Relaxed structures from a DFT study of Si on O's site in Pb2ZrTiO6 (R3m)

They can include metastable forms and reference structures, such as a clean host or a free molecule. Learned potentials proposed many of the starting structures, and made any amorphous part.

A periodic cell (O35Pb12SiTi6Zr6, charge +6), relaxed in r2SCAN:
60
Lattice="5.7339 -6.621 -4.7477 -2.867 8.2762 -4.7477 5.7339 6.621 4.7477" pbc="T T T"
O 4.053 2.52 -7.612
Ti 2.892 1.667 -6.304
O 4.139 5.929 -5.372
O 2.718 3.326 -5.289
O 4.3 0.938 -5.236
O 7.006 5.798 -5.176
O 5.841 -1.754 -5.116
O 1.25 5.771 -5.024
Pb 0.221 3.249 -4.913
Pb 5.95 3.34 -4.943
Zr 5.465 0.001 -3.99
Zr 8.688 4.932 -3.901
Zr 2.931 4.969 -3.936
O 4.034 9.175 -2.913
O 4.343 4.006 -2.783
O 7.086 4.034 -2.827
O 1.386 4.108 -2.753
Pb 0.189 6.485 -2.801
O 8.5 6.674 -2.8
O 2.719 6.655 -2.669
O 7.099 8.947 -2.736
Pb 5.772 -3.47 -2.613
O 4.351 -0.963 -2.614
O 5.906 1.5 -2.584
Pb 6.046 6.523 -2.552
O 1.214 8.917 -2.552
Pb 2.695 1.574 -2.481
Pb 8.308 2.122 -2.206
Ti 2.851 8.38 -1.814
Ti 2.926 -1.699 -1.454
Ti -0.078 3.24 -1.549
Ti 5.567 3.345 -1.494
Ti 8.599 -1.74 -1.433
O 8.303 0.032 -0.672
Pb 2.601 4.56 -0.616
Pb 5.735 0.065 -0.484
O 1.459 2.454 -0.531
O 10.004 2.462 -0.478
O 7.218 2.679 -0.452
O 5.762 4.959 -0.519
O 7.153 7.458 -0.495
O 2.686 9.903 -0.536
O 4.221 12.44 -0.514
O 2.742 -0.043 -0.424
O 4.342 2.445 -0.386
O 4.224 7.589 -0.386
Pb 0.196 -0.073 -0.146
Pb 8.541 4.772 -0.065
O 1.704 7.123 0.027
Si 3.149 7.126 0.712
Zr 5.916 6.584 0.832
Zr 8.643 1.542 0.868
Zr 2.853 1.668 0.931
O 3.795 5.991 1.659
O 2.613 3.508 1.921
O 8.508 3.329 1.983
O 7.261 5.71 1.973
O 5.863 8.311 1.972
O 4.339 10.66 2.016
Pb 6.008 3.287 2.209

A periodic cell (O35Pb12SiTi6Zr6, charge +5, atomic moments summing to 0.6 μB), relaxed in r2SCAN:
60
Lattice="5.7339 -6.621 -4.7477 -2.867 8.2762 -4.7477 5.7339 6.621 4.7477" pbc="T T T"
O 4.222 2.411 -7.564
Pb 2.403 4.845 -7.067
Ti 2.901 1.656 -6.286
O 2.723 3.317 -5.294
O 7.074 5.768 -5.271
O 4.211 5.909 -5.347
O 4.258 0.826 -5.216
O 1.331 5.762 -5.212
O 5.901 -1.801 -5.022
Pb 0.154 3.317 -4.909
Pb 5.906 3.382 -4.789
Si 7.069 -2.6 -4.112
Zr 5.583 0.129 -3.94
Zr 2.939 4.973 -3.909
Zr 8.665 5.005 -3.868
O 1.388 4.034 -2.806
O 4.322 3.971 -2.83
O 7.054 4.178 -2.825
O 8.482 6.747 -2.83
O 4.141 9.117 -2.826
O 7.204 9.086 -2.809
O 4.275 -0.875 -2.707
O 5.883 1.679 -2.717
O 2.81 6.646 -2.741
O 1.421 8.981 -2.679
Pb 8.647 1.607 -2.599
Pb 2.951 1.903 -2.492
Pb 5.986 6.628 -2.492
Pb 0.274 6.715 -2.534
Ti -0.125 3.257 -1.683
Ti 8.693 -1.67 -1.478
Ti 2.846 -1.544 -1.483
Ti 5.778 3.28 -1.47
Ti 2.919 8.395 -1.483
O 8.35 0.028 -0.656
Pb 3.276 5.405 -0.592
O 2.726 0.029 -0.463
O 4.313 2.453 -0.504
O 10.019 2.476 -0.547
O 5.63 5.011 -0.544
O 4.271 7.46 -0.48
O 7.146 7.454 -0.517
O 4.254 12.444 -0.54
O 7.162 2.664 -0.411
O 1.476 7.38 -0.421
O 2.807 9.929 -0.449
O 1.392 2.667 -0.309
Pb 5.864 -0.1 -0.15
Pb 8.565 4.856 -0.083
Pb 0.131 0.047 -0.03
Zr 8.6 1.596 0.797
Zr 2.983 1.586 0.9
Zr 5.789 6.623 0.899
O 2.524 3.561 1.744
O 8.614 3.345 1.947
O 7.216 5.629 1.905
O 4.038 5.863 1.887
O 5.757 8.343 2.001
O 4.383 10.782 2.015
Pb 6.019 3.332 2.207

A periodic cell (O35Pb12SiTi6Zr6, charge +4), relaxed in r2SCAN:
60
Lattice="5.7339 -6.621 -4.7477 -2.867 8.2762 -4.7477 5.7339 6.621 4.7477" pbc="T T T"
O 4.169 2.483 -7.524
Ti 2.867 1.598 -6.228
O 5.667 -1.591 -5.324
O 2.648 3.353 -5.31
O 4.307 5.881 -5.317
O 7.223 5.888 -5.309
Pb 3.145 -1.825 -5.184
O 4.138 0.846 -5.12
O -1.254 5.809 -5.106
Pb 5.905 3.288 -4.911
Zr 5.764 0.071 -4.051
Zr 2.937 4.943 -3.934
Zr 8.68 4.948 -3.912
Pb 5.563 -3.883 -2.971
O 1.182 4.274 -2.979
O 5.661 1.803 -2.874
O 6.968 4.233 -2.879
O 2.651 6.761 -2.889
O 7.217 9.099 -2.888
O 4.243 4.11 -2.789
O 8.461 6.716 -2.794
O 4.181 9.114 -2.784
O 1.494 9.234 -2.815
O 3.008 -3.254 -2.675
O 6.931 -0.953 -2.57
O 4.447 -0.919 -2.639
Pb 8.819 1.609 -2.561
Pb 0.169 6.533 -2.638
Pb 5.881 6.534 -2.56
Pb 3.118 1.651 -2.519
Ti 2.689 -1.635 -1.627
Si 5.7 -1.615 -1.635
Ti 8.669 -1.649 -1.556
Ti 0.074 3.317 -1.635
Ti 5.803 3.329 -1.571
Ti 2.915 8.241 -1.476
O 8.717 0.039 -0.556
O 1.445 2.573 -0.575
O 5.606 5.003 -0.552
O 7.04 7.546 -0.564
O 3.023 -0.043 -0.47
O 4.323 2.515 -0.53
O 7.187 2.607 -0.533
O 1.39 7.545 -0.525
O 4.228 7.486 -0.489
O 2.741 9.952 -0.508
O 10.094 2.58 -0.411
Pb 5.876 9.796 -0.312
Pb 11.267 -0.137 -0.161
Pb 3.09 4.818 -0.233
Pb 5.571 0.319 0.135
Zr 2.755 1.627 0.812
Zr 8.501 1.673 0.821
Zr 5.766 6.6 0.823
O 2.984 3.455 1.861
O 4.109 5.883 1.85
O 5.618 8.408 1.898
O 7.234 5.786 2.009
O 4.165 10.704 2.134
Pb 5.515 3.17 2.2

A periodic cell (O35Pb12SiTi6Zr6, charge +3, atomic moments summing to 0.8 μB), relaxed in r2SCAN:
60
Lattice="5.7339 -6.621 -4.7477 -2.867 8.2762 -4.7477 5.7339 6.621 4.7477" pbc="T T T"
O 4.152 2.466 -7.637
O 3.045 -0.073 -7.418
O 0.22 4.887 -7.137
Ti 2.868 1.754 -6.255
Si 0.47 5.146 -5.5
O 5.611 -1.588 -5.335
O 4.377 0.987 -5.297
O 2.859 3.32 -5.276
O 7.203 5.847 -5.254
O 4.21 5.858 -5.273
O -1.061 5.73 -5.122
Pb 5.763 3.315 -4.798
Zr 5.722 0.083 -3.888
Zr 8.63 4.966 -3.924
Zr 2.911 4.947 -3.833
O 4.09 -0.712 -2.953
O 7.125 -0.974 -2.866
O 4.383 4.024 -2.862
O 2.876 6.738 -2.883
O 4.2 9.102 -2.883
O 5.868 1.77 -2.79
O 7.185 4.091 -2.825
O 7.182 8.862 -2.845
O 1.467 9.073 -2.774
O 1.426 4.052 -2.721
Pb 6.055 -3.223 -2.602
Pb 2.752 1.969 -2.55
Pb -0.134 6.749 -2.476
Pb 5.782 6.699 -2.518
Pb 8.503 1.771 -2.436
Ti 2.718 -1.12 -1.835
Ti 2.802 8.243 -1.554
Ti 8.646 -1.63 -1.469
Ti 5.735 3.31 -1.461
Ti -0.023 3.41 -1.47
O 2.644 0.21 -0.613
O 5.736 5.003 -0.647
O 4.32 7.46 -0.554
O 2.936 9.921 -0.569
O 8.474 0.003 -0.502
Pb 8.503 5.21 -0.51
O 1.491 7.425 -0.505
O 7.236 7.372 -0.48
O 10.121 2.392 -0.444
O 1.408 2.647 -0.419
O 4.347 2.554 -0.449
O 7.217 2.586 -0.442
Pb 5.963 -0.014 -0.103
Pb -0.048 0.239 -0.132
Pb 2.721 4.995 -0.099
Pb 5.522 9.393 0.079
Zr 2.889 1.686 0.861
Zr 8.646 1.714 0.919
Zr 5.62 6.465 0.858
O 6.986 5.357 1.817
O 4.085 5.737 1.909
O 4.352 10.5 1.905
O 2.791 3.371 2.01
O 5.875 8.2 1.974
Pb 5.647 3.105 2.187

A periodic cell (O35Pb12SiTi6Zr6, charge +2), relaxed in r2SCAN:
60
Lattice="5.7339 -6.621 -4.7477 -2.867 8.2762 -4.7477 5.7339 6.621 4.7477" pbc="T T T"
O 4.17 2.469 -7.625
O 3.059 -0.083 -7.419
O 0.144 4.873 -7.177
Ti 2.912 1.727 -6.291
Si 0.415 5.233 -5.531
O 5.627 -1.575 -5.369
O 4.403 0.979 -5.309
O 2.841 3.285 -5.277
O 4.23 5.862 -5.263
O 7.245 5.854 -5.266
O -1.179 5.809 -5.218
Pb 5.822 3.303 -4.806
Zr 5.76 0.066 -3.903
Zr 2.915 4.928 -3.871
Zr 8.683 4.955 -3.91
O 4.08 -0.684 -2.991
O 7.148 -0.993 -2.873
O 4.393 4.045 -2.879
O 2.772 6.688 -2.917
O 4.233 8.977 -2.887
O 5.825 1.764 -2.807
O 7.196 4.064 -2.828
O 7.185 8.849 -2.827
O 1.494 9.045 -2.814
O 1.453 3.93 -2.738
Pb 6.072 -3.232 -2.64
Pb 2.958 1.955 -2.562
O 0.15 1.5 -2.523
Pb -0.048 6.721 -2.459
Pb 5.783 6.706 -2.511
Pb 8.564 1.782 -2.412
Ti 2.706 -1.072 -1.84
Ti 8.666 -1.63 -1.48
Ti 5.778 3.333 -1.45
Ti 2.853 8.261 -1.546
Ti 0.027 3.345 -1.432
O 2.629 0.274 -0.635
O 5.731 4.98 -0.618
O 4.236 7.303 -0.612
O 2.938 9.915 -0.587
O 8.52 0.003 -0.531
O 4.308 2.566 -0.503
Pb 8.552 5.212 -0.46
O 7.292 7.304 -0.48
O 1.471 7.444 -0.524
O 10.085 2.42 -0.423
O 7.196 2.544 -0.433
O 1.367 2.72 -0.262
Pb -0.026 0.211 -0.182
Pb 5.923 -0.048 -0.086
Pb 2.816 5.045 -0.133
Pb 5.749 9.478 0.152
Zr 5.646 6.592 0.849
Zr 2.921 1.698 0.881
Zr 8.645 1.695 0.937
O 6.977 5.397 1.773
O 4.117 5.718 1.876
O 4.391 10.496 1.886
O 2.824 3.349 2.063
Pb 5.683 3.252 2.223

A periodic cell (O35Pb12SiTi6Zr6), relaxed in r2SCAN:
60
Lattice="5.7339 -6.621 -4.7477 -2.867 8.2762 -4.7477 5.7339 6.621 4.7477" pbc="T T T"
O 1.533 2.661 -7.56
O 4.269 2.307 -7.539
Pb 3.007 4.567 -7.386
Ti 2.926 1.576 -6.2
Si 1.599 6.204 -5.771
O 5.929 -1.613 -5.346
O 7.163 5.805 -5.252
O 3.056 3.212 -5.232
O 4.468 5.842 -5.2
O 4.126 0.645 -5.1
Pb 0.145 3.373 -4.962
Pb 5.857 3.158 -4.854
Zr 5.679 -0.112 -3.887
Zr 8.582 4.904 -3.873
Zr 3.069 4.951 -3.901
O 1.743 -0.519 -3.226
O 1.344 4.25 -3.067
O 1.497 8.967 -2.954
O 7.409 -0.795 -2.899
O 5.822 1.679 -2.855
O 7.106 4.017 -2.856
O 0.151 1.787 -2.805
O 4.459 4.083 -2.771
O 8.383 6.706 -2.828
O 4.283 9.018 -2.755
Pb 8.362 1.544 -2.556
Pb 2.666 1.662 -2.598
Pb 0.262 6.508 -2.611
O 2.882 6.621 -2.641
O 4.535 -1.101 -2.477
Pb 5.811 6.652 -2.501
Ti 2.291 -1.573 -1.704
Ti -0.079 3.306 -1.551
Ti 8.625 -1.664 -1.509
Ti 5.685 3.281 -1.517
Ti 2.862 8.218 -1.494
O 2.544 0.117 -0.715
O 7.021 7.657 -0.65
O 7.248 2.519 -0.627
O 1.548 2.678 -0.605
O 5.876 4.993 -0.561
O 2.727 9.944 -0.582
O 8.701 0.032 -0.52
O 4.408 2.438 -0.466
O 1.347 7.536 -0.515
O 4.114 12.473 -0.514
O 10.125 2.593 -0.44
O 4.206 7.507 -0.411
Pb 8.366 4.862 -0.318
Pb 2.709 4.83 -0.15
Pb 11.231 -0.103 -0.082
Pb 5.81 0.097 -0.036
Zr 2.787 1.555 0.765
Zr 5.631 6.678 0.819
Zr 8.539 1.718 0.872
O 8.253 3.539 1.752
O 2.957 3.351 1.898
O 4.4 10.749 1.924
O 4.437 5.693 2.041
Pb 5.41 3.179 2.203

A periodic cell (O35Pb12SiTi6Zr6), relaxed in r2SCAN:
60
Lattice="5.7339 -6.621 -4.7477 -2.867 8.2762 -4.7477 5.7339 6.621 4.7477" pbc="T T T"
O 4.214 2.458 -7.58
Ti 2.958 1.678 -6.29
Si 1.124 5.451 -5.745
O 4.367 0.785 -5.357
O 5.721 -1.631 -5.316
O 2.936 3.124 -5.154
O 4.445 5.736 -5.217
O 7.153 5.833 -5.238
Pb 5.873 3.349 -4.802
Pb 0.114 3.224 -4.691
Zr 8.694 5.002 -3.952
Zr 5.7 0.015 -3.876
Zr 2.967 4.927 -3.911
O 3.977 -0.652 -2.969
O 4.43 3.962 -2.895
O 2.802 6.663 -2.931
O 1.493 8.954 -2.878
O 4.238 9.001 -2.876
O 7.151 -0.994 -2.815
O 5.878 1.72 -2.834
O 7.184 4.071 -2.844
O 8.651 6.65 -2.814
O 7.185 8.937 -2.803
O 1.491 3.951 -2.737
Pb 6.13 -3.254 -2.633
Pb 2.958 1.928 -2.572
O 3.177 -3.326 -2.465
Pb 0.086 6.605 -2.474
Pb 5.833 6.756 -2.529
Pb 8.553 1.831 -2.397
Ti 2.509 -1.185 -1.72
Ti 8.631 -1.6 -1.455
Ti 5.766 3.368 -1.482
Ti 2.86 8.305 -1.536
Ti 0.063 3.298 -1.442
O 5.611 4.978 -0.654
O 4.078 12.655 -0.68
O 2.577 0.232 -0.605
O 4.231 7.344 -0.601
O 1.467 7.383 -0.558
O 2.837 9.902 -0.566
O 8.559 0.042 -0.525
O 4.353 2.456 -0.538
O 10.048 2.5 -0.471
O 7.215 2.577 -0.452
O 7.254 7.286 -0.548
O 1.432 2.658 -0.362
Pb 8.584 5.218 -0.34
Pb 5.833 0.023 -0.073
Pb 2.845 5.084 -0.122
Zr 5.659 6.722 0.803
Zr 2.923 1.692 0.866
Zr 8.639 1.751 0.944
O 7.044 5.403 1.534
O 4.461 10.67 1.837
O 4.221 5.708 1.886
O 2.942 3.374 1.985
Pb 5.603 3.497 2.208
O 5.855 8.187 2.166
Pb 5.677 6.698 4.672

A periodic cell (O35Pb12SiTi6Zr6, charge +2), relaxed in r2SCAN:
60
Lattice="5.7339 -6.621 -4.7477 -2.867 8.2762 -4.7477 5.7339 6.621 4.7477" pbc="T T T"
O 1.56 2.576 -7.535
O 4.422 2.218 -7.274
Ti 2.956 1.608 -6.239
O 7.274 5.913 -5.361
O 5.723 -1.676 -5.221
Pb 3.196 -1.759 -5.144
O 4.107 0.653 -5.065
O 2.773 3.226 -5.141
O 4.553 5.706 -5.107
Pb 5.906 3.288 -4.987
O -1.309 5.847 -5.041
Zr 5.791 0.069 -4.022
Zr 2.992 4.985 -3.969
Zr 8.644 4.945 -3.907
Pb 5.909 -3.879 -3.254
O 1.151 4.337 -3.089
O 5.645 1.801 -2.864
O 6.917 4.25 -2.876
O 2.696 6.766 -2.861
O 8.385 6.728 -2.812
O 4.225 9.115 -2.76
O 1.486 9.218 -2.82
O 4.256 -0.922 -2.709
Pb 3.096 1.746 -2.652
Pb 0.161 6.704 -2.726
O 4.135 4.091 -2.648
Pb 8.849 1.646 -2.497
Pb 5.908 6.555 -2.547
O 6.779 -1.001 -2.429
Si 5.387 -1.828 -1.82
Ti 0.142 3.411 -1.761
Ti 2.56 -1.598 -1.607
Ti 8.621 -1.666 -1.514
Ti 5.801 3.313 -1.542
Ti 2.918 8.267 -1.526
O 1.631 2.675 -0.878
O 8.719 0.022 -0.476
O 4.356 2.493 -0.479
O 7.188 2.583 -0.517
O 5.588 4.979 -0.501
O 1.37 7.544 -0.526
O 4.193 7.493 -0.495
O 7.014 7.526 -0.542
O 2.73 9.965 -0.51
O 2.941 -0.062 -0.412
O 10.101 2.553 -0.416
Pb 5.967 9.777 -0.406
Pb 3.079 4.839 -0.331
Pb 11.234 -0.131 -0.176
Pb 5.676 0.256 0.031
Zr 2.751 1.63 0.753
Zr 5.699 6.632 0.812
Zr 8.572 1.742 0.882
O 2.973 3.466 1.864
O 4.028 5.95 1.876
O 5.569 8.462 1.856
Pb 5.482 3.159 2.137
O 8.562 3.415 2.101
O 7.089 5.852 2.08
O 4.154 10.772 2.166

A periodic cell (O35Pb12SiTi6Zr6, charge +1, atomic moments summing to 0.6 μB), relaxed in r2SCAN:
60
Lattice="5.7339 -6.621 -4.7477 -2.867 8.2762 -4.7477 5.7339 6.621 4.7477" pbc="T T T"
O 1.551 2.633 -7.576
O 4.255 2.363 -7.543
Pb 3.097 4.559 -7.403
Ti 2.905 1.588 -6.211
Si 1.601 6.271 -5.882
O 5.914 -1.62 -5.347
O 2.973 3.271 -5.26
O 4.443 5.834 -5.219
O 7.144 5.787 -5.248
O 4.128 0.692 -5.114
Pb 5.869 3.177 -4.853
Pb 0.116 3.289 -4.882
Zr 5.717 -0.073 -3.907
Zr 3.072 4.938 -3.887
Zr 8.579 4.901 -3.853
O 1.723 -0.517 -3.221
O 1.341 4.246 -3.042
O 7.414 -0.786 -2.908
O 0.125 1.802 -2.853
O 1.528 9.023 -2.933
O 5.837 1.689 -2.85
O 7.097 4.022 -2.832
O 4.441 4.072 -2.762
O 8.388 6.71 -2.816
O 4.275 9.024 -2.786
O 2.83 6.657 -2.747
Pb 2.684 1.642 -2.607
Pb 0.231 6.457 -2.571
O 4.557 -1.059 -2.539
Pb 8.396 1.553 -2.524
Pb 5.818 6.654 -2.509
Ti 2.227 -1.581 -1.694
Ti 8.614 -1.659 -1.502
Ti -0.071 3.29 -1.54
Ti 5.699 3.281 -1.511
Ti 2.852 8.233 -1.504
O 2.609 0.065 -0.697
O 7.238 2.49 -0.592
O 1.528 2.632 -0.594
O 5.879 4.986 -0.554
O 1.342 7.526 -0.558
O 7.016 7.66 -0.646
O 2.728 9.925 -0.56
O 8.675 0.028 -0.508
O 4.412 2.432 -0.467
O 4.208 7.483 -0.463
O 4.11 12.455 -0.469
O 10.124 2.57 -0.445
Pb 8.391 4.889 -0.3
Pb 11.217 -0.102 -0.076
Pb 2.718 4.806 -0.138
Pb 5.882 0.142 -0.015
Zr 2.827 1.522 0.753
Zr 5.613 6.65 0.807
Zr 8.575 1.742 0.902
O 8.319 3.542 1.81
O 2.922 3.349 1.882
O 4.389 10.743 1.947
O 4.42 5.692 2.044
Pb 5.39 3.176 2.217

A periodic cell (O35Pb12SiTi6Zr6, charge +3, atomic moments summing to 0.7 μB), relaxed in r2SCAN:
60
Lattice="5.7339 -6.621 -4.7477 -2.867 8.2762 -4.7477 5.7339 6.621 4.7477" pbc="T T T"
O 4.255 2.384 -7.445
Ti 2.891 1.609 -6.23
O 5.681 -1.614 -5.301
O 2.685 3.301 -5.258
O 4.364 5.849 -5.264
O 7.245 5.908 -5.329
Pb 3.154 -1.799 -5.185
O 4.125 0.774 -5.099
O -1.239 5.807 -5.104
Pb 5.912 3.27 -4.925
Zr 5.762 0.059 -4.023
Zr 2.944 4.954 -3.942
Zr 8.68 4.956 -3.929
Pb 5.659 -3.855 -3.064
O 1.178 4.291 -3.008
O 5.651 1.799 -2.861
O 6.962 4.239 -2.885
O 4.228 4.111 -2.766
O 8.438 6.716 -2.811
O 2.674 6.751 -2.837
O 7.22 9.107 -2.849
O 1.483 9.215 -2.813
O 2.991 -3.236 -2.704
O 4.215 9.119 -2.739
O 4.405 -0.922 -2.633
Pb 8.826 1.622 -2.557
Pb 0.175 6.565 -2.641
Pb 5.893 6.554 -2.56
O 6.895 -0.969 -2.516
Pb 3.11 1.681 -2.536
Ti 0.077 3.333 -1.668
Si 5.636 -1.68 -1.607
Ti 2.672 -1.617 -1.641
Ti 5.802 3.343 -1.573
Ti 8.651 -1.647 -1.543
Ti 2.911 8.233 -1.5
O 1.479 2.574 -0.648
O 7.03 7.522 -0.559
O 2.993 -0.027 -0.482
O 8.733 0.043 -0.538
O 4.317 2.521 -0.529
O 7.188 2.62 -0.533
O 10.081 2.578 -0.451
O 5.586 5.001 -0.545
O 4.213 7.49 -0.476
O 1.38 7.552 -0.5
O 2.723 9.965 -0.515
Pb 5.9 9.787 -0.356
Pb 3.087 4.831 -0.254
Pb 11.248 -0.124 -0.151
Pb 5.601 0.347 0.074
Zr 2.744 1.621 0.808
Zr 8.509 1.692 0.836
Zr 5.748 6.609 0.817
O 4.074 5.893 1.846
O 2.979 3.447 1.864
O 5.598 8.415 1.878
O 7.197 5.793 2.019
O 4.171 10.733 2.124
Pb 5.495 3.154 2.185

A periodic cell (O77Pb26SiTi13Zr13, charge -2), relaxed in r2SCAN:
130
Lattice="11.4679 -3.3105 4.7477 8.6009 1.6552 -9.4954 2.867 8.2762 9.4954" pbc="T T T"
O 9.995 2.38 -7.555
Ti 8.617 1.643 -6.207
O 7.208 0.739 -5.283
O 10.069 0.816 -5.256
O 12.903 0.758 -5.326
O 15.754 0.89 -5.287
O 8.682 3.213 -5.216
Pb 11.466 3.197 -4.817
Zr 11.454 -0.049 -3.853
Zr 17.189 0.039 -3.841
Zr 8.815 4.957 -3.663
O 12.951 -1.025 -2.871
O 15.657 -0.868 -2.854
O 17.206 1.787 -2.93
O 18.696 -0.919 -2.827
O 11.655 1.641 -2.798
O 10.181 3.745 -2.85
O 12.795 4.112 -2.837
O 5.771 1.719 -2.723
O 7.305 3.917 -2.701
Pb 14.198 1.685 -2.52
Pb 8.548 1.755 -2.425
Pb 11.488 6.813 -2.39
Ti 16.803 3.584 -1.711
Ti 14.352 -1.629 -1.486
Ti 5.733 3.311 -1.476
Ti 11.469 3.317 -1.447
O 15.499 2.643 -0.686
O 16.754 5.175 -0.736
O 14.27 -0.009 -0.55
O 2.78 0.088 -0.627
O 4.269 2.541 -0.566
O 11.366 4.989 -0.556
O 8.523 -0.044 -0.506
O 10.031 2.412 -0.54
O 12.827 2.466 -0.462
O 12.949 7.466 -0.502
O 10.139 7.69 -0.454
O 7.142 2.484 -0.438
Si 18.548 2.729 -0.37
Pb 5.728 0.004 -0.061
Pb 17.433 0.224 -0.078
Pb 11.496 0.077 -0.028
Pb 8.521 4.933 0.001
Pb 14.256 4.977 -0.007
Zr 8.597 1.646 0.903
Zr 2.829 1.652 0.891
Zr 14.366 1.661 0.877
Zr 11.434 6.62 0.915
Zr 17.173 6.622 0.855
O 4.367 0.672 1.791
O 16.018 0.896 1.817
O 18.667 5.562 1.816
O 11.601 -1.561 1.914
O 10.134 0.715 1.877
O 7.092 0.781 1.936
O 12.86 0.815 1.926
O 2.998 3.392 1.92
O 8.698 3.396 1.91
O 14.387 3.412 1.905
O 7.161 5.649 1.925
O 15.62 5.809 1.872
O 9.844 5.858 1.866
O 11.557 8.351 1.941
O 12.875 5.663 1.957
Pb 17.254 3.305 2.187
O 20.376 3.275 2.221
Pb 8.519 -1.622 2.332
Pb 14.257 -1.633 2.323
Pb 5.687 3.314 2.265
Pb 11.486 3.324 2.333
Pb 14.266 8.246 2.312
Pb 8.573 8.283 2.316
Ti 5.695 -0.003 3.235
Ti 11.443 -0.006 3.274
Ti 14.332 4.937 3.294
Ti 8.573 4.982 3.269
Ti 20.078 4.967 3.288
O 5.541 1.67 4.079
O 4.427 4.287 4.11
O 10.128 4.263 4.133
O 10.035 -0.879 4.166
O 12.92 -0.758 4.215
O 11.387 1.657 4.196
O 17.23 1.65 4.217
O 7.246 4.047 4.213
O 12.949 4.024 4.242
O 8.537 6.613 4.209
O 14.255 6.601 4.19
O 19.962 6.668 4.158
O 18.708 4.137 4.272
O 15.764 4.254 4.274
O 1.701 3.982 4.382
Pb 8.528 1.663 4.582
Pb 14.264 1.626 4.74
Pb 11.424 6.629 4.71
Pb 17.221 6.572 4.72
Pb 22.893 6.588 4.745
Pb 5.749 6.771 4.678
Zr 11.4 3.314 5.642
Zr 17.174 3.301 5.61
Zr 5.611 3.417 5.576
Zr 8.6 8.375 5.64
O 7.023 2.189 6.303
O 9.668 2.71 6.487
O 15.567 2.533 6.585
O 11.52 5.041 6.649
O 4.344 7.346 6.614
O 10.063 7.33 6.634
O 7.053 7.455 6.613
O 12.803 2.268 6.739
O 5.817 5.045 6.725
O 17.285 5.026 6.653
O 12.785 7.402 6.654
Pb 8.632 5.172 6.95
Pb 14.392 4.991 7.044
Pb 11.426 0.013 7.141
Ti 14.311 1.664 8.025
Ti 11.497 6.649 8.013
Ti 5.752 6.658 8.01
O 14.285 3.311 8.936
O 10.065 5.685 8.914
O 15.816 5.707 8.938
O 18.614 5.753 8.945
O 12.959 5.894 8.951
O 7.206 6.049 9.012
Pb 11.47 3.391 9.367
Zr 14.306 4.997 10.377
O 12.824 4.12 11.428
O 8.728 6.675 11.389

A periodic cell (O77Pb26SiTi13Zr13), relaxed in r2SCAN:
130
Lattice="11.4679 -3.3105 4.7477 8.6009 1.6552 -9.4954 2.867 8.2762 9.4954" pbc="T T T"
O 10.012 2.344 -7.611
Ti 8.603 1.567 -6.209
O 15.767 0.799 -5.378
O 10.033 0.693 -5.33
O 12.904 0.816 -5.289
O 7.159 0.872 -5.28
O 8.853 3.198 -5.24
Pb 11.423 3.203 -4.803
Zr 11.413 -0.085 -3.878
Zr 17.144 0.028 -3.852
Zr 8.753 4.963 -3.864
O 16.81 1.863 -3
O 7.088 4.196 -3.005
O 15.661 -0.89 -2.872
O 11.434 1.706 -2.886
O 5.768 1.802 -2.899
O 10.239 4.094 -2.856
O 12.979 -0.875 -2.838
O 18.736 -0.705 -2.789
O 12.924 4.013 -2.782
Pb 14.087 1.458 -2.512
Pb 8.585 1.589 -2.447
Pb 11.388 6.65 -2.383
Ti 16.619 3.424 -1.691
Ti 14.312 -1.683 -1.478
Ti 5.71 3.288 -1.535
Ti 11.456 3.291 -1.469
Si 18.777 2.884 -0.982
O 16.81 5.082 -0.675
O 8.589 -0.004 -0.582
O 2.856 0.058 -0.612
O 4.311 2.537 -0.578
O 7.19 2.516 -0.612
O 9.989 2.479 -0.583
O 15.411 2.618 -0.617
O 14.343 -0.025 -0.539
O 12.747 2.34 -0.511
O 11.469 4.958 -0.516
O 10.035 7.504 -0.455
O 12.875 7.516 -0.518
Pb 5.73 -0.117 -0.056
Pb 17.23 0.013 -0.086
Pb 11.4 0.014 -0.029
Pb 8.555 4.899 -0.043
Pb 14.228 4.988 0.007
Pb 11.403 9.85 -0.042
Zr 2.888 1.607 0.862
Zr 8.571 1.646 0.863
Zr 14.273 1.631 0.902
Zr 17.146 6.55 0.856
Zr 11.411 6.589 0.934
O 18.718 5.667 1.828
O 7.315 5.822 1.832
O 11.505 -1.566 1.916
O 4.417 0.749 1.863
O 7.109 0.715 1.867
O 10.103 0.778 1.884
O 12.78 0.78 1.926
O 15.881 0.862 1.854
O 2.909 3.37 1.887
O 8.573 3.393 1.897
O 14.167 3.42 1.887
O 15.647 5.725 1.914
O 11.396 8.396 1.888
O 9.983 5.684 1.975
O 12.973 5.859 1.972
O 20.212 3.332 2.085
Pb 17.363 3.193 2.197
Pb 8.494 -1.675 2.307
Pb 14.229 -1.68 2.287
Pb 5.672 3.389 2.252
Pb 14.259 8.125 2.285
Pb 8.477 8.179 2.295
Pb 11.471 3.238 2.365
Ti 5.665 -0.041 3.214
Ti 11.435 -0.031 3.278
Ti 8.587 4.934 3.277
Ti 14.315 4.891 3.289
Ti 20.07 4.946 3.279
O 17.325 1.662 4.133
O 7.069 4.235 4.073
O 10.011 -0.807 4.216
O 12.914 -0.821 4.181
O 5.825 1.622 4.179
O 11.468 1.646 4.23
O 4.352 4.133 4.152
O 12.821 4.142 4.24
O 15.698 4.068 4.215
O 18.601 4.203 4.179
O 8.61 6.627 4.194
O 14.37 6.562 4.23
O 20.059 6.643 4.21
O 9.932 4.067 4.342
Pb 8.335 1.547 4.446
Pb 14.298 1.606 4.719
Pb 11.428 6.475 4.721
Pb 17.191 6.563 4.71
Pb 5.715 6.66 4.684
Zr 5.627 3.35 5.574
Zr 17.19 3.294 5.58
Zr 8.601 8.285 5.626
Zr 11.402 3.212 5.701
O 7.446 2.768 6.274
O 15.767 2.334 6.611
O 13.059 2.468 6.634
O 17.204 5.042 6.621
O 12.792 7.347 6.635
O 4.403 7.429 6.626
O 7.087 7.418 6.63
O 10.114 7.406 6.648
O 11.479 5.006 6.663
O 5.76 5.073 6.662
Pb 11.614 -0.391 6.908
Pb 8.407 5.034 6.997
O 10.17 2.235 7.071
Pb 14.253 4.913 7.051
Ti 14.331 1.651 7.992
Ti 5.694 6.642 8.005
Ti 11.432 6.591 8.005
O 14.409 3.318 8.925
O 12.934 5.842 8.942
O 18.628 5.75 8.919
O 13.114 0.792 9.05
O 10.04 5.767 8.967
O 15.793 5.773 8.961
O 7.154 5.941 8.988
Pb 11.53 3.41 9.499
Zr 14.325 4.975 10.382
O 8.615 6.668 11.366
O 12.892 4.062 11.479
